Monoclinic Al3Se2S2 from first principles

This crystal was derived from In3Se2S2 (C2/m) by replacing In by Al.

Method
The geometry is from r2SCAN (500 eV cutoff) under symmetry constraints. Values from the hybrid HSE06, PBEsol and the machine-learned potential PET-OMat-S follow a separate relaxation.

Computing times, on virtual CPUs of a shared AMD EPYC server
Method | k-points | One run
r2SCAN | 11×11×6 | 2.2 min on 1 CPU
PBEsol | 11×11×6 | 76 s on 1 CPU
r2SCAN+D3(BJ) | 11×11×6 | 84 s on 1 CPU
HSE06 | 9×9×5 | 65 s on 6 CPUs
HSEsol | 9×9×5 | 54 s on 6 CPUs
PET-OMat-S | n/a | under 1 s on 1 CPU
One run is the wall time to compute the 7-atom cell from scratch, at fixed geometry with those k-points, plus any analysis of its bands, orbitals and charges, which differs between methods.

The formation energy's elemental references include the S8 molecule. HSE06 tends to make a metal's bands too wide and its moments too large, so a GGA is often nearer to measurement. The density of states is a broadened average over interpolated bands, and can be 20% or more from the value at the Fermi level itself.

Structure
The crystal is monoclinic, C2/m (No. 12), with a = 11.916 Å, b = 3.578 Å, c = 6.324 Å, β = 98.6°. Its sites are S 4i (0.3704, 0, 0.105); Se 4i (0.1271, 0, 0.375); Al 2a (0, 0, 0), 4i (0.7437, 0, 0.246).

Stability
At 0 K, r2SCAN finds no imaginary vibration at the zone centre.

Properties
Formation energy (eV/atom): r2SCAN gives −0.914, HSE06 gives −0.885, PBEsol gives −0.846, PET-OMat-S gives −0.789
Volume per atom (Å³): r2SCAN gives 19.04, HSE06 gives 18.90, PBEsol gives 18.65, PET-OMat-S gives 19.32
Bulk modulus (GPa): HSE06 gives 66, PBEsol gives 66, PET-OMat-S gives 56
Density of states within 0.4 eV of E_F (states/eV per atom): r2SCAN gives 0.19, HSE06 gives 0.18, PBEsol gives 0.20
Shear modulus (GPa): HSE06 gives 43, PBEsol gives 43, PET-OMat-S gives 40
Debye temperature from elasticity (K): HSE06 gives 416, PBEsol gives 414, PET-OMat-S gives 402

It has no band gap in r2SCAN. It has none in HSE06 or HSEsol either.